Relaxed structures: Hf2Pt3Se5Te5

In Hf2Pt3Se5Te5, one Se atom in 10 (site 1 of 5) was replaced by Cl or As. All runs used one cell of 30 atoms, in which the atoms and the lattice relaxed.

Hf2Pt3Se5Te5 (Cm), relaxed in r2SCAN+D3(BJ):
{"group": "Cm", "cell": {"a": 32.236, "b": 3.815, "c": 6.338, "beta": 90.97}, "sites": [["Hf", "2a", 0.0915, 0.5, 0.9758], ["Hf", "2a", 0.2093, 0, 0.005], ["Pt", "2a", 0.0001, 0, 0.9921], ["Pt", "2a", 0.3003, 0.5, 0.0091], ["Pt", "2a", 0.3988, 0, 0.0088], ["Se", "2a", 0.0279, 0.5, 0.2211], ["Se", "2a", 0.2747, 0, 0.7733], ["Se", "2a", 0.3332, 0, 0.2126], ["Se", "2a", 0.3664, 0.5, 0.7946], ["Se", "2a", 0.4642, 0, 0.7997], ["Te", "2a", 0.0596, 0, 0.682], ["Te", "2a", 0.1309, 0, 0.2481], ["Te", "2a", 0.1696, 0.5, 0.7337], ["Te", "2a", 0.2392, 0.5, 0.3046], ["Te", "2a", 0.4338, 0.5, 0.2394]]}

Hf2Pt3Se5Te5 (started in Cm), relaxed in rVV10 (doubtful: it relaxed to a cell whose proportions differ from the given one's by over 8%):
30
Lattice="0 -3.8799 6.3126 0.0002 -3.8795 -6.3124 16.3849 1.9394 -0.0124" pbc="T T T"
Pt 0.034 -3.88 -6.291
Se 12.044 -1.94 -4.957
Te 2.019 -3.879 -4.268
Te 7.788 -1.94 -1.983
Te 4.298 -3.88 -1.551
Te 14.169 -1.94 -1.58
Se 0.877 -5.82 -1.511
Se 0.877 -1.94 -1.511
Se 10.876 -3.879 -1.348
Se 10.876 0 -1.348
Pt 13.069 -3.88 -0.055
Pt 13.069 0 -0.055
Pt 9.806 -5.82 -0.022
Pt 0.034 -3.88 0.021
Hf 6.959 -3.88 -0.025
Pt 9.806 -1.94 -0.022
Hf 6.959 0 -0.025
Hf 2.908 -5.819 0.117
Hf 2.908 -1.94 0.116
Se 15.258 -3.881 1.271
Se 15.258 -0.001 1.271
Se 12.043 -1.94 1.355
Se 9.031 -3.88 1.544
Se 9.031 0 1.544
Te 5.56 -5.82 1.638
Te 5.56 -1.94 1.638
Te 2.019 -3.88 2.045
Te 7.788 -1.94 4.329
Te 14.169 -1.941 4.732
Te 4.298 -3.88 4.761

Cl substituting for Se (site 1 of 5) in Hf2Pt3Se5Te5 (Cm), 1 in 10, relaxed in r2SCAN+D3(BJ):
30
Lattice="0.0007 -3.8583 6.3591 -0.0423 -3.8114 -6.3304 16.0366 2.0048 0.0322" pbc="T T T"
Se 11.753 -1.874 -4.931
Te 1.901 -3.725 -4.371
Te 7.652 -1.863 -1.911
Se 0.878 -5.503 -1.602
Te 4.156 -3.745 -1.585
Se 0.803 -1.877 -1.416
Te 13.822 -1.919 -1.441
Se 10.663 -3.828 -1.255
Se 10.736 0.028 -1.242
Pt 0.167 -7.507 -0.062
Pt 9.62 -5.73 0.027
Pt -0.022 -3.874 0.04
Hf 6.632 -3.759 -0.027
Pt 9.625 -1.894 -0.004
Hf 6.702 0.067 -0.034
Hf 2.829 -5.655 0.102
Pt 12.783 -3.83 0.058
Hf 2.856 -1.781 0.094
Pt 12.774 -0.021 0.088
Se 14.975 -3.798 1.289
Se 11.712 -1.93 1.412
Se 8.781 -3.802 1.46
Cl 14.735 -0.319 1.535
Se 8.812 0.033 1.471
Te 5.384 -5.679 1.671
Te 5.427 -1.833 1.678
Te 1.931 -3.751 1.982
Te 7.692 -1.889 4.447
Te 4.177 -3.774 4.745
Te 13.956 -1.97 5.004

Cl substituting for Se (site 1 of 5) in Hf2Pt3Se5Te5 (Cm), 1 in 10, relaxed in rVV10 (doubtful: it relaxed to a cell whose proportions differ from the given one's by over 8%):
30
Lattice="-0.0404 -3.8953 6.31 0.0386 -3.8944 -6.3095 16.2471 1.9512 -0.1159" pbc="T T T"
Se 11.949 -1.909 -4.926
Te 2.049 -3.904 -4.362
Te 7.742 -1.94 -2.053
Se 0.942 -5.839 -1.847
Te 4.26 -3.884 -1.636
Se 0.782 -1.947 -1.575
Te 14.053 -1.902 -1.53
Se 10.803 -3.894 -1.356
Se 10.859 0.003 -1.333
Pt 0.189 -7.675 -0.108
Pt 0.186 -4.008 -0.106
Hf 6.888 -3.893 -0.115
Hf 6.897 0.005 -0.104
Hf 2.827 -5.841 -0.009
Pt 9.729 -5.835 -0.046
Pt 12.986 -3.893 -0.048
Pt 9.73 -1.95 -0.049
Hf 2.809 -1.945 -0.001
Pt 12.931 0.001 0.048
Se 15.283 -3.892 1.115
Se 11.905 -1.981 1.383
Te 5.469 -5.839 1.531
Se 8.93 -3.893 1.502
Te 5.496 -1.945 1.537
Se 8.942 0.003 1.504
Cl 14.806 -0.005 1.618
Te 2.01 -3.882 1.948
Te 7.703 -1.95 4.255
Te 4.223 -3.902 4.676
Te 14.015 -1.991 4.782

As substituting for Se (site 1 of 5) in Hf2Pt3Se5Te5 (Cm), 1 in 10, relaxed in r2SCAN+D3(BJ):
30
Lattice="0.0111 -3.8139 6.309 -0.0112 -3.8161 -6.3105 16.1033 1.9077 0.017" pbc="T T T"
Pt 0.028 -3.817 -6.253
Se 11.807 -1.913 -4.987
Te 1.961 -3.808 -4.306
Te 7.666 -1.911 -1.92
Te 4.219 -3.806 -1.556
Se 0.909 -5.722 -1.545
Se 0.849 -1.907 -1.399
Te 13.978 -1.896 -1.449
Se 10.643 0.001 -1.358
Se 10.709 -3.815 -1.312
Pt 9.662 -5.721 -0.027
Hf 6.765 -3.816 -0.008
Pt 12.851 -3.815 -0.023
Pt 9.662 -1.908 -0.029
Hf 6.751 0.002 -0.017
Pt 12.855 0 -0.031
Hf 2.839 -5.723 0.069
Pt 0.039 -3.814 0.056
Hf 2.909 -1.908 0.145
Se 15.002 -3.815 1.289
Se 11.818 -1.903 1.322
As 14.986 0 1.265
Se 8.874 -3.815 1.483
Se 8.874 0 1.467
Te 5.446 -5.723 1.654
Te 5.473 -1.907 1.682
Te 1.971 -3.824 2.003
Te 7.682 -1.902 4.392
Te 4.227 -3.823 4.749
Te 13.99 -1.917 4.861

As substituting for Se (site 1 of 5) in Hf2Pt3Se5Te5 (Cm), 1 in 10, relaxed in rVV10 (doubtful: it relaxed to a cell whose proportions differ from the given one's by over 8%):
30
Lattice="-0.0406 -3.8819 6.2787 0.0397 -3.8862 -6.2815 16.411 1.9438 -0.1144" pbc="T T T"
Pt 0.087 -3.891 -6.243
Se 12.102 -1.948 -4.995
Te 2.085 -3.872 -4.273
Te 7.786 -1.947 -2.039
Se 0.904 -5.826 -1.626
Te 4.318 -3.872 -1.565
Te 14.212 -1.93 -1.607
Se 0.836 -1.942 -1.495
Se 10.885 -3.882 -1.398
Se 10.82 0.002 -1.441
Pt 9.817 -5.823 -0.074
Hf 6.985 -3.883 -0.065
Pt 13.091 -3.883 -0.116
Pt 9.816 -1.941 -0.074
Hf 6.984 0.001 -0.076
Pt 13.098 0.001 -0.123
Hf 2.843 -5.826 0.017
Pt 0.046 -3.88 0.038
Hf 2.88 -1.942 0.098
Se 15.308 -3.883 1.185
As 15.29 0.001 1.168
Se 12.062 -1.936 1.285
Se 9.055 -3.883 1.502
Se 9.059 0.001 1.493
Te 5.556 -5.828 1.561
Te 5.57 -1.94 1.582
Te 2.044 -3.899 2.007
Te 7.75 -1.932 4.245
Te 4.279 -3.892 4.713
Te 14.172 -1.949 4.674
